Relaxed structures: Al4P2AsSb

In Al4P2AsSb, every Al atom was replaced by B, Ga or In. Each began in the structure of Al4P2AsSb, and the atoms and the lattice relaxed within its symmetry.

Al4P2AsSb (P3m1), relaxed in PBEsol+D3 (GPAW):
{"group": "P3m1", "cell": {"a": 3.992, "c": 13.196}, "sites": [["Al", "1a", 0, 0, 0.2634], ["Al", "1a", 0, 0, 0.7466], ["Al", "1c", "2/3", "1/3", 0.5116], ["Al", "1c", "2/3", "1/3", 0.9808], ["As", "1a", 0, 0, 0.4489], ["P", "1a", 0, 0, 0.9267], ["P", "1c", "2/3", "1/3", 0.6915], ["Sb", "1c", "2/3", "1/3", 0.1804]]}

B4P2AsSb (P3m1), relaxed in PBEsol+D3 (GPAW):
{"group": "P3m1", "cell": {"a": 3.338, "c": 11.101}, "sites": [["As", "1a", 0, 0, 0.448], ["B", "1a", 0, 0, 0.2649], ["B", "1a", 0, 0, 0.7465], ["B", "1c", "2/3", "1/3", 0.5125], ["B", "1c", "2/3", "1/3", 0.98], ["P", "1a", 0, 0, 0.925], ["P", "1c", "2/3", "1/3", 0.6892], ["Sb", "1c", "2/3", "1/3", 0.1839]]}

Ga4P2AsSb (P3m1), relaxed in r2SCAN (our DFT code):
{"group": "P3m1", "cell": {"a": 4.001, "c": 13.219}, "sites": [["As", "1a", 0, 0, 0.4478], ["Ga", "1a", 0, 0, 0.2631], ["Ga", "1a", 0, 0, 0.7466], ["Ga", "1c", "2/3", "1/3", 0.5107], ["Ga", "1c", "2/3", "1/3", 0.9821], ["P", "1a", 0, 0, 0.9268], ["P", "1c", "2/3", "1/3", 0.6904], ["Sb", "1c", "2/3", "1/3", 0.1825]]}

Ga4P2AsSb (P3m1), relaxed in PBEsol (our DFT code):
{"group": "P3m1", "cell": {"a": 3.992, "c": 13.18}, "sites": [["As", "1a", 0, 0, 0.4484], ["Ga", "1a", 0, 0, 0.2636], ["Ga", "1a", 0, 0, 0.7462], ["Ga", "1c", "2/3", "1/3", 0.5114], ["Ga", "1c", "2/3", "1/3", 0.9809], ["P", "1a", 0, 0, 0.9267], ["P", "1c", "2/3", "1/3", 0.6911], ["Sb", "1c", "2/3", "1/3", 0.1817]]}

Ga4P2AsSb (P3m1), relaxed in PBEsol+D3 (GPAW):
{"group": "P3m1", "cell": {"a": 3.989, "c": 13.186}, "sites": [["As", "1a", 0, 0, 0.4475], ["Ga", "1a", 0, 0, 0.2626], ["Ga", "1a", 0, 0, 0.7467], ["Ga", "1c", "2/3", "1/3", 0.5107], ["Ga", "1c", "2/3", "1/3", 0.9824], ["P", "1a", 0, 0, 0.9275], ["P", "1c", "2/3", "1/3", 0.691], ["Sb", "1c", "2/3", "1/3", 0.1816]]}

In4P2AsSb (P3m1), relaxed in PBEsol+D3 (GPAW):
{"group": "P3m1", "cell": {"a": 4.262, "c": 14.036}, "sites": [["As", "1a", 0, 0, 0.4482], ["In", "1a", 0, 0, 0.2632], ["In", "1a", 0, 0, 0.746], ["In", "1c", "2/3", "1/3", 0.5112], ["In", "1c", "2/3", "1/3", 0.9812], ["P", "1a", 0, 0, 0.9278], ["P", "1c", "2/3", "1/3", 0.692], ["Sb", "1c", "2/3", "1/3", 0.1805]]}

Ga4P2AsSb (P3m1), held on the lattice of Al4P2AsSb, relaxed in r2SCAN (our DFT code):
{"group": "P3m1", "cell": {"a": 4.018, "c": 13.265}, "sites": [["As", "1a", 0, 0, 0.4478], ["Ga", "1a", 0, 0, 0.2631], ["Ga", "1a", 0, 0, 0.7466], ["Ga", "1c", "2/3", "1/3", 0.5107], ["Ga", "1c", "2/3", "1/3", 0.982], ["P", "1a", 0, 0, 0.9268], ["P", "1c", "2/3", "1/3", 0.6904], ["Sb", "1c", "2/3", "1/3", 0.1827]]}

Ga4P2AsSb (P3m1), held on the lattice of Al4P2AsSb, relaxed in PBEsol (our DFT code):
{"group": "P3m1", "cell": {"a": 4.011, "c": 13.224}, "sites": [["As", "1a", 0, 0, 0.4485], ["Ga", "1a", 0, 0, 0.2637], ["Ga", "1a", 0, 0, 0.746], ["Ga", "1c", "2/3", "1/3", 0.5114], ["Ga", "1c", "2/3", "1/3", 0.9807], ["P", "1a", 0, 0, 0.9266], ["P", "1c", "2/3", "1/3", 0.6911], ["Sb", "1c", "2/3", "1/3", 0.1819]]}

Ga4P2AsSb (P3m1), held on the lattice of Al4P2AsSb, relaxed in PBEsol+D3 (GPAW):
{"group": "P3m1", "cell": {"a": 3.993, "c": 13.195}, "sites": [["As", "1a", 0, 0, 0.4476], ["Ga", "1a", 0, 0, 0.2626], ["Ga", "1a", 0, 0, 0.7467], ["Ga", "1c", "2/3", "1/3", 0.5107], ["Ga", "1c", "2/3", "1/3", 0.9824], ["P", "1a", 0, 0, 0.9275], ["P", "1c", "2/3", "1/3", 0.691], ["Sb", "1c", "2/3", "1/3", 0.1816]]}
